Relaxed structures: Ni4SiGe3

Biaxial strain was applied to Ni4SiGe3 in the (010) plane. Positive strain is tensile. Indices refer to the conventional cell of the ordered crystal (Pm). The atoms and the rest of the lattice relaxed, so that the only stress is the imposed one.

Ni4SiGe3 (Pm), -1.5% biaxial strain in the (010) plane, relaxed in r2SCAN (VASP):
{"group": "Pm", "cell": {"a": 5.209, "b": 3.458, "c": 5.677, "beta": 90.02}, "sites": [["Ge", "1a", 0.8109, 0, 0.4092], ["Ge", "1b", 0.186, 0.5, 0.5899], ["Ge", "1b", 0.6852, 0.5, 0.9142], ["Ni", "1a", 0.4906, 0, 0.6947], ["Ni", "1a", 0.9977, 0, 0.8162], ["Ni", "1b", 0.0162, 0.5, 0.1864], ["Ni", "1b", 0.4999, 0.5, 0.3024], ["Si", "1a", 0.3136, 0, 0.0869]]}

Ni4SiGe3 (Pm), -1.5% biaxial strain in the (010) plane, relaxed in LDA (CP2K):
{"group": "Pm", "cell": {"a": 5.127, "b": 3.435, "c": 5.563, "beta": 90.0}, "sites": [["Ge", "1a", 0.1856, 0, 0.4069], ["Ge", "1a", 0.6848, 0, 0.0889], ["Ge", "1b", 0.8114, 0.5, 0.5941], ["Ni", "1a", 0.017, 0, 0.8159], ["Ni", "1a", 0.5013, 0, 0.6945], ["Ni", "1b", 0.4898, 0.5, 0.3082], ["Ni", "1b", 0.9962, 0.5, 0.182], ["Si", "1b", 0.3139, 0.5, 0.9095]]}

Ni4SiGe3 (Pm), +1.5% biaxial strain in the (010) plane, relaxed in r2SCAN (VASP):
{"group": "Pm", "cell": {"a": 5.367, "b": 3.333, "c": 5.85, "beta": 90.02}, "sites": [["Ge", "1a", 0.8083, 0, 0.4175], ["Ge", "1b", 0.1879, 0.5, 0.5817], ["Ge", "1b", 0.6877, 0.5, 0.923], ["Ni", "1a", 0.001, 0, 0.8155], ["Ni", "1a", 0.4929, 0, 0.6959], ["Ni", "1b", 0.0149, 0.5, 0.1867], ["Ni", "1b", 0.4958, 0.5, 0.301], ["Si", "1a", 0.3115, 0, 0.0786]]}

Ni4SiGe3 (Pm), +1.5% biaxial strain in the (010) plane, relaxed in PBEsol (GPAW):
{"group": "Pm", "cell": {"a": 5.368, "b": 3.331, "c": 5.792, "beta": 90.04}, "sites": [["Ge", "1a", 0.8094, 0, 0.4151], ["Ge", "1b", 0.1866, 0.5, 0.584], ["Ge", "1b", 0.6868, 0.5, 0.9208], ["Ni", "1a", 0.4916, 0, 0.6927], ["Ni", "1a", 0.9991, 0, 0.8176], ["Ni", "1b", 0.0164, 0.5, 0.1848], ["Ni", "1b", 0.4975, 0.5, 0.3043], ["Si", "1a", 0.3125, 0, 0.0807]]}

Ni4SiGe3 (Pm), +1.5% biaxial strain in the (010) plane, relaxed in LDA (CP2K):
{"group": "Pm", "cell": {"a": 5.283, "b": 3.301, "c": 5.732, "beta": 90.0}, "sites": [["Ge", "1a", 0.1876, 0, 0.4158], ["Ge", "1a", 0.6876, 0, 0.0796], ["Ge", "1b", 0.8084, 0.5, 0.5853], ["Ni", "1a", 0.0155, 0, 0.8156], ["Ni", "1a", 0.497, 0, 0.6956], ["Ni", "1b", 0.4922, 0.5, 0.3071], ["Ni", "1b", 0.9998, 0.5, 0.1825], ["Si", "1b", 0.3118, 0.5, 0.9185]]}

Ni4SiGe3 (Pm), +3% biaxial strain in the (010) plane, relaxed in r2SCAN (VASP):
{"group": "Pm", "cell": {"a": 5.447, "b": 3.249, "c": 5.936, "beta": 90.02}, "sites": [["Ge", "1a", 0.806, 0, 0.4213], ["Ge", "1b", 0.1882, 0.5, 0.5773], ["Ge", "1b", 0.6897, 0.5, 0.9275], ["Ni", "1a", 0.0029, 0, 0.8157], ["Ni", "1a", 0.4934, 0, 0.6968], ["Ni", "1b", 0.0157, 0.5, 0.1869], ["Ni", "1b", 0.493, 0.5, 0.3002], ["Si", "1a", 0.311, 0, 0.0743]]}

Ni4SiGe3 (Pm), +3% biaxial strain in the (010) plane, relaxed in PBEsol (GPAW):
{"group": "Pm", "cell": {"a": 5.447, "b": 3.242, "c": 5.877, "beta": 90.04}, "sites": [["Ge", "1a", 0.8072, 0, 0.4195], ["Ge", "1b", 0.1871, 0.5, 0.5791], ["Ge", "1b", 0.689, 0.5, 0.9259], ["Ni", "1a", 0.0008, 0, 0.8176], ["Ni", "1a", 0.4922, 0, 0.6935], ["Ni", "1b", 0.0171, 0.5, 0.185], ["Ni", "1b", 0.4947, 0.5, 0.3037], ["Si", "1a", 0.3119, 0, 0.0757]]}

Ni4SiGe3 (Pm), +3% biaxial strain in the (010) plane, relaxed in LDA (VASP):
{"group": "Pm", "cell": {"a": 5.409, "b": 3.222, "c": 5.838, "beta": 90.03}, "sites": [["Ge", "1a", 0.8053, 0, 0.4187], ["Ge", "1b", 0.1884, 0.5, 0.5796], ["Ge", "1b", 0.6907, 0.5, 0.9253], ["Ni", "1a", 0.0012, 0, 0.8174], ["Ni", "1a", 0.4921, 0, 0.6944], ["Ni", "1b", 0.0175, 0.5, 0.1854], ["Ni", "1b", 0.4942, 0.5, 0.3027], ["Si", "1a", 0.3105, 0, 0.0764]]}

Ni4SiGe3 (Pm), +3% biaxial strain in the (010) plane, other dimensions held, relaxed in r2SCAN (VASP):
{"group": "Pm", "cell": {"a": 5.447, "b": 3.395, "c": 5.936, "beta": 90.02}, "sites": [["Ge", "1a", 0.8053, 0, 0.4173], ["Ge", "1b", 0.1906, 0.5, 0.5819], ["Ge", "1b", 0.6906, 0.5, 0.9227], ["Ni", "1a", 0.0037, 0, 0.8138], ["Ni", "1a", 0.4945, 0, 0.6992], ["Ni", "1b", 0.0135, 0.5, 0.1887], ["Ni", "1b", 0.493, 0.5, 0.2975], ["Si", "1a", 0.3088, 0, 0.0789]]}

Ni4SiGe3 (Pm), +3% biaxial strain in the (010) plane, other dimensions held, relaxed in PBEsol (GPAW):
{"group": "Pm", "cell": {"a": 5.447, "b": 3.397, "c": 5.877, "beta": 90.04}, "sites": [["Ge", "1a", 0.8068, 0, 0.4145], ["Ge", "1b", 0.1892, 0.5, 0.5845], ["Ge", "1b", 0.6894, 0.5, 0.9203], ["Ni", "1a", 0.0014, 0, 0.8161], ["Ni", "1a", 0.4932, 0, 0.6955], ["Ni", "1b", 0.0151, 0.5, 0.1864], ["Ni", "1b", 0.4951, 0.5, 0.3014], ["Si", "1a", 0.3098, 0, 0.0813]]}

Ni4SiGe3 (Pm), +3% biaxial strain in the (010) plane, other dimensions held, relaxed in LDA (CP2K):
{"group": "Pm", "cell": {"a": 5.362, "b": 3.365, "c": 5.817, "beta": 90.0}, "sites": [["Ge", "1a", 0.1906, 0, 0.4149], ["Ge", "1a", 0.6908, 0, 0.0803], ["Ge", "1b", 0.8051, 0.5, 0.5861], ["Ni", "1a", 0.0143, 0, 0.8141], ["Ni", "1a", 0.4941, 0, 0.6986], ["Ni", "1b", 0.0024, 0.5, 0.1838], ["Ni", "1b", 0.4938, 0.5, 0.3045], ["Si", "1b", 0.3088, 0.5, 0.9177]]}
